Relaxed structures: Hf2Zr3S10

In a sheet of Hf2Zr3S10, one S atom in 20 (site 2 of 5) was replaced by P, Cl or Se. All runs used one cell of 30 atoms, in which the atoms and the in-plane lattice relaxed.

A sheet of Hf2Zr3S10, relaxed in r2SCAN:
30
Lattice="16.0085 -0.0044 0 -0.8456 7.3096 0 0 0 15.9314" pbc="T T F"
S 4.242 0.49 6.542
S 10.496 1.212 6.526
S 0.854 1.951 6.532
S 7.153 2.677 6.542
S 13.474 3.407 6.519
S 3.82 4.145 6.542
S 10.073 4.867 6.526
S 0.431 5.605 6.532
S 6.731 6.332 6.542
S 13.051 7.062 6.519
Zr 0 0 7.966
Hf 6.331 0.73 7.974
Zr 12.621 1.456 7.953
Zr 2.965 2.194 7.978
Hf 9.254 2.92 7.957
Zr -0.423 3.655 7.966
Hf 5.908 4.385 7.974
Zr 12.198 5.111 7.953
Zr 2.542 5.849 7.978
Hf 8.832 6.575 7.957
S 2.112 0.243 9.412
S 8.432 0.973 9.389
S 14.732 1.7 9.4
S 5.09 2.438 9.405
S 11.343 3.16 9.389
S 1.689 3.898 9.412
S 8.009 4.628 9.389
S 14.309 5.355 9.4
S 4.667 6.093 9.405
S 10.92 6.815 9.389

P substituting for S (site 2 of 5) in a sheet of Hf2Zr3S10, 1 in 20, spin-polarized, relaxed in r2SCAN:
30
Lattice="15.9901 0.0074 0 -0.8392 7.2725 0 0 0 15.9314" pbc="T T F"
S 4.247 0.476 6.514
S 10.48 1.211 6.531
S 0.848 1.94 6.504
S 7.172 2.672 6.53
S 13.451 3.398 6.509
S 3.824 4.142 6.514
S 10.062 4.852 6.532
S 0.435 5.577 6.506
S 6.727 6.307 6.54
S 13.033 7.036 6.509
Zr 0.013 0.009 7.948
Zr -0.406 3.63 7.946
Hf 6.305 0.752 7.974
Zr 12.608 1.457 7.957
Zr 3.004 2.19 7.976
Hf 9.248 2.914 7.978
Hf 5.891 4.343 7.974
Zr 12.197 5.097 7.958
Zr 2.543 5.822 7.965
Hf 8.819 6.547 7.973
S 2.106 0.235 9.405
S 8.417 0.977 9.404
S 14.719 1.703 9.395
S 11.338 3.154 9.403
S 1.684 3.885 9.405
S 7.999 4.61 9.404
S 14.302 5.339 9.393
S 4.649 6.064 9.425
S 10.913 6.79 9.403
P 5.066 2.429 9.497

P substituting for S (site 2 of 5) in a sheet of Hf2Zr3S10, 1 in 20, spin-polarized, relaxed in PBE:
30
Lattice="15.9637 0.0062 0 -0.8384 7.2679 0 0 0 15.9314" pbc="T T F"
S 4.229 0.474 6.501
S 10.469 1.211 6.512
S 0.846 1.938 6.495
S 7.159 2.669 6.511
S 13.433 3.396 6.497
S 3.807 4.137 6.502
S 10.05 4.849 6.513
S 0.43 5.573 6.496
S 6.712 6.303 6.519
S 13.015 7.031 6.497
Zr 0.015 0.01 7.953
Hf 6.291 0.749 7.975
Zr 12.59 1.455 7.955
Zr 2.995 2.188 7.983
Hf 9.234 2.912 7.975
Zr -0.403 3.628 7.95
Hf 5.877 4.341 7.974
Zr 12.181 5.094 7.954
Zr 2.536 5.818 7.965
Hf 8.803 6.542 7.968
S 2.102 0.232 9.423
S 8.405 0.975 9.419
S 14.695 1.701 9.409
S 11.325 3.152 9.414
S 1.681 3.884 9.423
S 7.988 4.607 9.419
S 14.279 5.334 9.408
S 4.636 6.059 9.441
S 10.901 6.786 9.413
P 5.055 2.426 9.505

Cl substituting for S (site 2 of 5) in a sheet of Hf2Zr3S10, 1 in 20, spin-polarized, relaxed in r2SCAN:
30
Lattice="15.978 0.0168 0 -0.8343 7.2867 0 0 0 15.9314" pbc="T T F"
S 4.25 0.515 6.522
S 0.797 1.931 6.477
S 7.145 2.676 6.545
S 13.446 3.398 6.532
S 3.842 4.114 6.523
S 0.415 5.578 6.518
S 6.768 6.329 6.475
S 13.031 7.046 6.542
S 10.482 1.208 6.557
S 10.065 4.866 6.558
Zr 2.803 2.182 7.848
Hf 6.375 0.672 7.88
Hf 5.945 4.465 7.874
Zr 2.512 5.839 7.93
Zr 12.631 1.474 8.004
Hf 9.267 2.921 7.988
Zr 15.53 3.679 8.003
Zr 12.201 5.097 7.989
Hf 8.908 6.575 8.028
Zr 15.11 7.281 8.001
S 2.138 0.279 9.394
S 8.376 0.978 9.392
Cl 5.09 2.442 9.417
S 11.315 3.17 9.44
S 1.718 3.884 9.394
S 7.956 4.621 9.393
S 4.691 6.091 9.354
S 14.709 1.723 9.457
S 14.29 5.37 9.47
S 10.912 6.81 9.465

Cl substituting for S (site 2 of 5) in a sheet of Hf2Zr3S10, 1 in 20, spin-polarized, relaxed in PBE:
30
Lattice="15.9625 0.0153 0 -0.8342 7.2838 0 0 0 15.9314" pbc="T T F"
S 4.239 0.514 6.51
S 10.477 1.206 6.542
S 0.789 1.93 6.463
S 7.138 2.674 6.531
S 13.434 3.395 6.516
S 3.832 4.109 6.512
S 10.061 4.864 6.542
S 0.409 5.575 6.504
S 6.763 6.326 6.462
S 13.02 7.042 6.527
Zr 2.791 2.18 7.846
Hf 6.368 0.671 7.883
Hf 5.938 4.463 7.877
Zr 2.504 5.837 7.927
Zr 12.624 1.473 8.002
Hf 9.263 2.918 7.99
Zr 15.511 3.677 8.002
Zr 12.191 5.094 7.987
Hf 8.906 6.573 8.031
Zr 15.091 7.276 8
S 2.132 0.277 9.403
S 8.371 0.977 9.41
Cl 5.079 2.439 9.436
S 1.711 3.882 9.403
S 7.951 4.619 9.41
S 4.679 6.088 9.369
S 14.695 1.722 9.468
S 11.313 3.17 9.453
S 14.277 5.368 9.482
S 10.911 6.807 9.479

Se substituting for S (site 2 of 5) in a sheet of Hf2Zr3S10, 1 in 20, relaxed in r2SCAN:
30
Lattice="16.0318 -0.005 0 -0.8471 7.3224 0 0 0 15.9314" pbc="T T F"
S 10.507 1.216 6.515
S 0.851 1.953 6.52
S 13.492 3.414 6.497
S 10.083 4.872 6.515
S 0.44 5.616 6.52
S 13.068 7.073 6.497
S 4.256 0.499 6.562
S 7.149 2.68 6.565
S 3.835 4.145 6.561
S 6.743 6.344 6.551
Zr 12.64 1.459 7.928
Zr 15.604 3.658 7.947
Zr 12.216 5.119 7.927
Zr 15.181 7.315 7.946
Hf 6.353 0.718 7.984
Zr 2.951 2.196 7.971
Hf 9.272 2.925 7.955
Hf 5.925 4.408 7.984
Zr 2.541 5.859 7.987
Hf 8.856 6.587 7.953
S 2.096 0.236 9.404
S 8.464 0.972 9.386
S 14.749 1.702 9.376
S 11.369 3.166 9.37
S 1.672 3.908 9.404
S 8.04 4.642 9.386
S 14.324 5.362 9.377
S 4.668 6.103 9.411
S 10.949 6.829 9.37
Se 5.087 2.441 9.603

Se substituting for S (site 2 of 5) in a sheet of Hf2Zr3S10, 1 in 20, relaxed in PBE:
30
Lattice="16.0127 -0.0071 0 -0.847 7.3198 0 0 0 15.9314" pbc="T T F"
S 4.244 0.497 6.544
S 10.501 1.215 6.502
S 0.844 1.952 6.508
S 7.14 2.678 6.546
S 13.477 3.412 6.489
S 3.822 4.143 6.544
S 10.076 4.87 6.502
S 0.435 5.614 6.509
S 6.735 6.341 6.534
S 13.053 7.069 6.489
Zr 12.628 1.457 7.931
Zr 15.585 3.654 7.95
Zr 12.206 5.116 7.931
Zr 15.162 7.31 7.949
Hf 6.341 0.717 7.979
Zr 2.944 2.195 7.962
Hf 9.264 2.923 7.955
Hf 5.914 4.405 7.979
Zr 2.532 5.856 7.986
Hf 8.847 6.583 7.955
S 2.095 0.237 9.414
S 8.453 0.972 9.401
S 14.735 1.699 9.39
S 11.361 3.164 9.386
S 1.671 3.905 9.414
S 8.028 4.638 9.402
S 14.31 5.359 9.392
S 4.655 6.099 9.422
S 10.941 6.826 9.386
Se 5.073 2.439 9.621
